Relaxed structures: CaHfO2F2

Films of CaHfO2F2 with (11-20) faces were cut to different thicknesses. Each has the bulk's composition, and bare surfaces. Indices refer to the conventional cell of the ordered crystal (R3m). The in-plane lattice was held at the bulk's, and all atoms relaxed.

The (11-20) surface of CaHfO2F2 (R3m), 3.7 Å film, relaxed in PBE (Quantum ESPRESSO):
12
Lattice="6.6389 0 0 -2.0857 6.0984 0 0 0 14.8606" pbc="T T F"
F 3.747 2.774 6.104
O 5.208 0.492 6.305
Ca 0.918 1.282 6.553
O -1.268 5.168 6.666
F 1.539 3.894 6.793
Hf 3.516 4.686 7.048
Hf 4.558 1.636 7.812
F 2.582 0.845 8.068
O -0.225 2.119 8.195
Ca -0.125 4.332 8.308
O 4.165 3.541 8.556
F 2.704 5.823 8.757

The (11-20) surface of CaHfO2F2 (R3m), 5.6 Å film, relaxed in PBE (Quantum ESPRESSO):
18
Lattice="6.6389 0 0 -2.0857 6.0984 0 0 0 16.7211" pbc="T T F"
F 3.662 4.049 4.742
F 1.78 3.332 6.482
O 5.176 0.51 6.582
Ca 0.876 1.256 6.556
Hf 3.552 4.61 6.589
O -1.217 5.136 6.694
F 2.52 0.91 8.361
Hf 4.661 1.358 8.361
O -0.121 2.075 8.361
O 4.018 3.321 8.361
Ca 0.024 4.325 8.361
F 2.217 5.111 8.361
O -1.217 5.136 10.027
O 5.176 0.51 10.14
Hf 3.552 4.61 10.132
Ca 0.876 1.256 10.165
F 1.78 3.332 10.24
F 3.662 4.049 11.979

The (11-20) surface of CaHfO2F2 (R3m), 7.4 Å film, relaxed in PBE (Quantum ESPRESSO):
24
Lattice="6.6389 0 0 -2.0857 6.0984 0 0 0 18.5817" pbc="T T F"
F 1.793 3.701 6.006
F 4.157 2.696 6.257
Ca 0.781 1.404 6.45
O -1.312 5.225 6.457
O 5.229 0.489 6.746
Hf 3.506 4.604 6.832
F 2.55 1.001 7.826
Hf 4.62 1.685 8.205
O -0.123 2.376 8.281
Ca -0.14 4.672 8.292
F 2.086 4.983 8.465
O 4.173 3.754 8.595
O 5.215 0.704 9.986
F 3.129 1.934 10.116
Ca 0.902 1.623 10.29
O -1.166 5.425 10.3
Hf 3.577 4.734 10.376
F 1.507 4.051 10.756
Hf 4.549 1.555 11.75
O 4.186 3.538 11.836
O -0.269 2.176 12.125
Ca -0.262 4.453 12.132
F 3.115 5.746 12.325
F 2.836 0.652 12.576
